Relaxed structures: Mn2AlO4

In Mn2AlO4, every Mn atom was replaced by Cr, Ni or Cd. Each began in the structure of Mn2AlO4, and the atoms and the lattice relaxed within its symmetry.

Ni2AlO4 (I41/amd), spin-polarized, not the ground state, relaxed in PBE:
{"group": "I4_1/amd", "origin": 2, "cell": {"a": 5.712, "c": 8.362}, "sites": [["Al", "4a", 0, 0.25, 0.875], ["Ni", "8d", 0, 0, 0.5], ["O", "16h", 0, 0.008, 0.2516]]}
